Magnetic moments of ReFe2Si7 (Cmcm)

The starting structure is that of Re3Ge7 (Cmcm), with the Re on one of its sites replaced by Fe, and Ge replaced by Si.

VASP relaxed the atoms and the lattice in PBE, with PBE PAW potentials (Si, Fe_pv, Re), a 520 eV cutoff, Gaussian smearing of 0.1 eV and 9×9×1 k-points along the computed cell's own vectors. The spins are collinear and spin–orbit coupling is left out, so no moment has an orbital part. An atom's moment is the part within a sphere round it, so the atoms' moments needn't add up to the cell's. In a test, such moments on V to Ni lay typically 0.2 to 0.4 μB from measured ordered moments. In a test, a search of spin orders like the one below ended with antiparallel spins for three in four known antiferromagnets, and with parallel ones for seven in eight ferromagnets.

Computing times, on virtual CPUs of a shared Intel Xeon server
Method | k-points | Work | Runs | Total CPU time
PBE (VASP) | 9×9×1 | 1 cell of 20 atoms, relaxed | 7 | 3.9 h
A total includes any relaxation, mostly from another method's geometry, and further runs for band edges, spin states, other properties or references, whose cells and meshes can differ.

The PBE formation energy is against the pure elements, each relaxed by the same method, and has no fitted corrections. In a test on known compounds, such values lay typically 0.05 eV per atom from measured enthalpies, and over 0.18 in one case of ten. It doesn't show whether the crystal is stable against other compounds.

The crystal is orthorhombic (Cmcm). Its 20-atom cell in POSCAR format:
ReFe2Si7
1.0
1.5323 -4.2775 0
1.5323 4.2775 0
0 0 20.4078
Si Fe Re
14 4 2
Direct
0.7658 0.2342 0.25
0.2342 0.7658 0.75
0.6446 0.3554 0.0293
0.3554 0.6446 0.9707
0.3554 0.6446 0.5293
0.6446 0.3554 0.4707
0.9303 0.0697 0.8436
0.0697 0.9303 0.1564
0.0697 0.9303 0.3436
0.9303 0.0697 0.6564
0.6627 0.3373 0.8664
0.3373 0.6627 0.1336
0.3373 0.6627 0.3664
0.6627 0.3373 0.6336
0.9278 0.0722 0.0582
0.0722 0.9278 0.9418
0.0722 0.9278 0.5582
0.9278 0.0722 0.4418
0.4855 0.5145 0.25
0.5145 0.4855 0.75

Spin moments in μB, in the same order of atoms:
PBE: 0.00 0.00 0.00 0.00 0.00 0.00 0.01 −0.01 0.01 −0.01 0.01 −0.01 0.01 −0.01 0.60 −0.60 0.60 −0.60 0.00 0.00

Net spin moment of the 20-atom cell: PBE gives 0.00 μB
Formation energy: PBE gives −0.268 eV/atom
Volume: PBE gives 13.38 Å³ per atom

In PBE the state given has antiparallel spins that cancel, and no gap or one of under 0.1 eV. Its spins started with sizes of 3 μB on Fe. The crystal was first relaxed from a start with parallel spins, and two other patterns of signs were then tried at that geometry. The lower lay 2 meV per atom of Fe below the first state, so it was relaxed in its turn and is the one given. The first had parallel spins, with a net moment of 2.21 μB for this cell. So small a difference leaves the true order open. The relaxation kept the symmetry of the atoms and their starting spins. Any distortions of under 0.02 Å were then averaged out.